Relaxed structures: PbSiAs2

In a sheet of PbSiAs2, every Si atom was replaced by Ge or Sn. Each began in the structure of PbSiAs2, and the atoms and the in-plane lattice relaxed within its symmetry.

A sheet of PbSiAs2, relaxed in PBEsol (GPAW):
4
Lattice="3.8825 0 0 -1.9412 3.3623 0 0 0 17.8516" pbc="T T F"
As 0 2.242 6.499
Si 1.941 1.121 7.52
As 1.941 1.121 9.843
Pb 0 0 11.347

A sheet of PbGeAs2, relaxed in PBEsol (GPAW):
4
Lattice="3.957 0 0 -1.9785 3.4268 0 0 0 18.0527" pbc="T T F"
As 0 2.285 6.527
Ge 1.978 1.142 7.594
As 1.978 1.142 10.004
Pb 0 0 11.467

A sheet of PbSnAs2, relaxed in PBEsol (GPAW):
4
Lattice="4.1153 0 0 -2.0577 3.564 0 0 0 18.2783" pbc="T T F"
As 0 2.376 6.473
Sn 2.058 1.188 7.658
As 2.058 1.188 10.251
Pb 0 0 11.637

A sheet of PbGeAs2, held on the lattice of PbSiAs2, relaxed in PBEsol (GPAW):
4
Lattice="3.8833 0 0 -1.9416 3.363 0 0 0 17.8516" pbc="T T F"
As 0 2.242 6.391
Ge 1.942 1.121 7.488
As 1.942 1.121 9.905
Pb 0 0 11.425
